Relaxed structures: CaFCl

Hydrostatic pressure was applied to CaFCl. The atoms and the lattice relaxed at each pressure.

CaFCl (P4/nmm), relaxed in PBEsol (Quantum ESPRESSO):
{"group": "P4/nmm", "origin": 2, "cell": {"a": 3.845, "c": 6.755}, "sites": [["Ca", "2c", 0.25, 0.25, 0.8044], ["Cl", "2c", 0.25, 0.25, 0.3568], ["F", "2a", 0.25, 0.75, 0]]}

CaFCl (P4/nmm), relaxed in LDA (CP2K):
{"group": "P4/nmm", "origin": 2, "cell": {"a": 3.815, "c": 6.624}, "sites": [["Ca", "2c", 0.25, 0.25, 0.8016], ["Cl", "2c", 0.25, 0.25, 0.3583], ["F", "2a", 0.25, 0.75, 0]]}

CaFCl (P4/nmm), at 2 GPa, relaxed in PBEsol (Quantum ESPRESSO):
{"group": "P4/nmm", "origin": 2, "cell": {"a": 3.813, "c": 6.657}, "sites": [["Ca", "2c", 0.25, 0.25, 0.8021], ["Cl", "2c", 0.25, 0.25, 0.3584], ["F", "2a", 0.25, 0.75, 0]]}

CaFCl (P4/nmm), at 2 GPa, relaxed in PBE (GPAW):
{"group": "P4/nmm", "origin": 2, "cell": {"a": 3.883, "c": 6.788}, "sites": [["Ca", "2c", 0.25, 0.25, 0.803], ["Cl", "2c", 0.25, 0.25, 0.3577], ["F", "2a", 0.25, 0.75, 0]]}

CaFCl (P4/nmm), at 2 GPa, relaxed in r2SCAN (VASP):
{"group": "P4/nmm", "origin": 2, "cell": {"a": 3.849, "c": 6.737}, "sites": [["Ca", "2c", 0.25, 0.25, 0.8027], ["Cl", "2c", 0.25, 0.25, 0.3564], ["F", "2a", 0.25, 0.75, 0]]}

CaFCl (P4/nmm), at 2 GPa, relaxed in LDA (CP2K):
{"group": "P4/nmm", "origin": 2, "cell": {"a": 3.783, "c": 6.561}, "sites": [["Ca", "2c", 0.25, 0.25, 0.8], ["Cl", "2c", 0.25, 0.25, 0.3591], ["F", "2a", 0.25, 0.75, 0]]}

CaFCl (P4/nmm), at 4 GPa, relaxed in PBEsol (Quantum ESPRESSO):
{"group": "P4/nmm", "origin": 2, "cell": {"a": 3.782, "c": 6.587}, "sites": [["Ca", "2c", 0.25, 0.25, 0.8004], ["Cl", "2c", 0.25, 0.25, 0.3593], ["F", "2a", 0.25, 0.75, 0]]}

CaFCl (P4/nmm), at 4 GPa, relaxed in PBE (GPAW):
{"group": "P4/nmm", "origin": 2, "cell": {"a": 3.851, "c": 6.7}, "sites": [["Ca", "2c", 0.25, 0.25, 0.801], ["Cl", "2c", 0.25, 0.25, 0.359], ["F", "2a", 0.25, 0.75, 0]]}

CaFCl (P4/nmm), at 4 GPa, relaxed in r2SCAN (VASP):
{"group": "P4/nmm", "origin": 2, "cell": {"a": 3.819, "c": 6.661}, "sites": [["Ca", "2c", 0.25, 0.25, 0.8009], ["Cl", "2c", 0.25, 0.25, 0.3575], ["F", "2a", 0.25, 0.75, 0]]}

CaFCl (P4/nmm), at 4 GPa, relaxed in LDA (CP2K):
{"group": "P4/nmm", "origin": 2, "cell": {"a": 3.755, "c": 6.509}, "sites": [["Ca", "2c", 0.25, 0.25, 0.7988], ["Cl", "2c", 0.25, 0.25, 0.3597], ["F", "2a", 0.25, 0.75, 0]]}

CaFCl (P4/nmm), at 6 GPa, relaxed in PBEsol (Quantum ESPRESSO):
{"group": "P4/nmm", "origin": 2, "cell": {"a": 3.754, "c": 6.531}, "sites": [["Ca", "2c", 0.25, 0.25, 0.7991], ["Cl", "2c", 0.25, 0.25, 0.3599], ["F", "2a", 0.25, 0.75, 0]]}

CaFCl (P4/nmm), at 6 GPa, relaxed in PBE (GPAW):
{"group": "P4/nmm", "origin": 2, "cell": {"a": 3.82, "c": 6.633}, "sites": [["Ca", "2c", 0.25, 0.25, 0.7995], ["Cl", "2c", 0.25, 0.25, 0.3597], ["F", "2a", 0.25, 0.75, 0]]}

CaFCl (P4/nmm), at 6 GPa, relaxed in r2SCAN (VASP):
{"group": "P4/nmm", "origin": 2, "cell": {"a": 3.792, "c": 6.6}, "sites": [["Ca", "2c", 0.25, 0.25, 0.7995], ["Cl", "2c", 0.25, 0.25, 0.3582], ["F", "2a", 0.25, 0.75, 0]]}

CaFCl (P4/nmm), at 6 GPa, relaxed in LDA (CP2K):
{"group": "P4/nmm", "origin": 2, "cell": {"a": 3.727, "c": 6.464}, "sites": [["Ca", "2c", 0.25, 0.25, 0.7977], ["Cl", "2c", 0.25, 0.25, 0.3601], ["F", "2a", 0.25, 0.75, 0]]}
